Relaxed structures: SrSi2

In SrSi2, every Sr atom was replaced by Ca or Ba. Each began in the structure of SrSi2, and the atoms and the lattice relaxed within its symmetry.

SrSi2 (P4132), relaxed in PBE (Quantum ESPRESSO):
{"group": "P4_132", "cell": {"a": 6.556}, "sites": [["Si", "8c", 0.0778, 0.0778, 0.0778], ["Sr", "4a", 0.125, 0.625, 0.875]]}

CaSi2 (P4132), relaxed in PBE (Quantum ESPRESSO):
{"group": "P4_132", "cell": {"a": 6.377}, "sites": [["Ca", "4a", 0.125, 0.625, 0.875], ["Si", "8c", 0.0717, 0.0717, 0.0717]]}

BaSi2 (P4132), relaxed in PBE (Quantum ESPRESSO):
{"group": "P4_132", "cell": {"a": 6.754}, "sites": [["Ba", "4a", 0.125, 0.625, 0.875], ["Si", "8c", 0.0817, 0.0817, 0.0817]]}

BaSi2 (P4132), held on the lattice of SrSi2, relaxed in PBE (Quantum ESPRESSO):
{"group": "P4_132", "cell": {"a": 6.556}, "sites": [["Ba", "4a", 0.125, 0.625, 0.875], ["Si", "8c", 0.0815, 0.0815, 0.0815]]}

BaSi2 (P4132), held on the lattice of SrSi2, relaxed in r2SCAN (VASP):
{"group": "P4_132", "cell": {"a": 6.539}, "sites": [["Ba", "4a", 0.125, 0.625, 0.875], ["Si", "8c", 0.082, 0.082, 0.082]]}
